Crystal record: Ru2Ni3AlSi4 (Cmmm)

Ru2Ni3AlSi4 was built from Ru2Ni3Al5 (Cmmm; itself made from NiAl by substitution) by replacing 80% of the Al by Si in an ordered pattern.

Method
We optimised the atoms and lattice with plane-wave r2SCAN in our DFT code, keeping the symmetry. For comparison we relaxed it with PBEsol (our DFT code) and the machine-learned potential MACE-MPA-0.

Computing times, on virtual CPUs of a shared AMD EPYC server
Method | k-points | One run
r2SCAN (our DFT code) | 10×7×7 | 72 s on 1 CPU
PBEsol (our DFT code) | 10×7×7 | 56 s on 1 CPU
revTPSS (VASP) | 10×7×7 | not given
MACE-MPA-0 | n/a | under 1 s on 1 CPU
PBEsol+DMFT (w2dynamics) | 12×10×10 | not given
One run is the wall time to compute the 10-atom cell from scratch, at fixed geometry with those k-points, plus any analysis of its bands, orbitals and charges, which differs between methods. DMFT's k-points and times are for primitive cells, which can have fewer atoms, and one run covers its bands and all the iterations of its loop.

The properties listed below are for a state with no moment on Ni. The density of states is a broadened average over interpolated bands, and can be 20% or more from the value at the Fermi level itself.

Structure
The crystal is orthorhombic (Cmmm). Its primitive cell in extended XYZ format, in Å:
10
Lattice="0 0 -2.8901 -4.0255 0 0 -2.0127 10.0309 0" pbc="T T T"
Si -2.013 8.126 -1.445
Si -4.025 1.905 -1.445
Si -2.013 3.948 -1.445
Si -4.025 6.083 -1.445
Al -2.013 0 -1.445
Ni -4.025 7.986 0
Ni 0 0 0
Ni -2.013 2.044 0
Ru -4.025 3.971 0
Ru -2.013 6.059 0

Properties
Property | Method and value
Formation energy (eV/atom) | r2SCAN gives −0.498, PBEsol gives −0.579, MACE-MPA-0 gives −0.500
Volume per atom (Å³) | r2SCAN gives 11.67, PBEsol gives 11.67, MACE-MPA-0 gives 11.87
Bulk modulus (GPa) | r2SCAN gives 233, PBEsol gives 224
Density of states within 0.4 eV of E_F (states/eV per atom) | r2SCAN gives 0.30, PBEsol gives 0.33
Shear modulus (GPa) | r2SCAN gives 73, PBEsol gives 71

It has no band gap in r2SCAN, and the states at the Fermi level are mainly Ni d, Ru d and Si p. Dynamical mean-field theory (PBEsol+DMFT in w2dynamics; U = 8.5 eV and J = 0.93 eV on Ni d; U = 4.7 eV and J = 0.62 eV on Ru d) describes the paramagnet at 600 K. Such results depend on U and J. The paramagnet is a Fermi liquid. It has a mass enhancement of 1.1 and no large unscreened d moment.

Stability
At 0 K, PBEsol finds no imaginary vibration at the zone centre, though MACE-MPA-0 finds it unstable, with imaginary vibration at the zone centre (down to 43i cm⁻¹).